Relaxed structures: AlTe

The crystal structure of AlTe was changed from R3m to R-3m, rocksalt, C2/m or wurtzite. The composition was held, and the atoms and the lattice relaxed within each structure's symmetry.

AlTe (R3m), relaxed in r2SCAN+D3(BJ) (VASP):
{"group": "R3m", "cell": {"a": 4.078, "c": 26.036}, "sites": [["Al", "3a", 0, 0, 0.0034], ["Al", "3a", 0, 0, 0.9053], ["Te", "3a", 0, 0, 0.5234], ["Te", "3a", 0, 0, 0.7185]]}

AlTe (R3m), relaxed in rev-vdW-DF2 (VASP):
{"group": "R3m", "cell": {"a": 4.097, "c": 25.831}, "sites": [["Al", "3a", 0, 0, 0.0953], ["Al", "3a", 0, 0, 0.996], ["Te", "3a", 0, 0, 0.2794], ["Te", "3a", 0, 0, 0.4787]]}

AlTe (R3m), relaxed in r2SCAN+rVV10 (VASP):
{"group": "R3m", "cell": {"a": 4.084, "c": 26.06}, "sites": [["Al", "3a", 0, 0, 0.0948], ["Al", "3a", 0, 0, 0.9965], ["Te", "3a", 0, 0, 0.2813], ["Te", "3a", 0, 0, 0.4768]]}

AlTe (Fm-3m), relaxed in r2SCAN+D3(BJ) (VASP):
{"group": "Fm-3m", "cell": {"a": 5.799}, "sites": [["Al", "4a", 0, 0, 0], ["Te", "4b", 0, 0, 0.5]]}

AlTe (Fm-3m), relaxed in rev-vdW-DF2 (VASP):
{"group": "Fm-3m", "cell": {"a": 5.852}, "sites": [["Al", "4a", 0, 0, 0], ["Te", "4b", 0, 0, 0.5]]}

AlTe (P63/mmc), unstable to distortion according to a learned potential, relaxed in r2SCAN+D3(BJ) (VASP):
{"group": "P6_3/mmc", "cell": {"a": 4.864, "c": 5.694}, "sites": [["Al", "2d", "1/3", "2/3", 0.75], ["Te", "2c", "1/3", "2/3", 0.25]]}

AlTe (P63/mmc), unstable to distortion according to a learned potential, relaxed in rev-vdW-DF2 (VASP):
{"group": "P6_3/mmc", "cell": {"a": 4.916, "c": 5.782}, "sites": [["Al", "2d", "1/3", "2/3", 0.75], ["Te", "2c", "1/3", "2/3", 0.25]]}
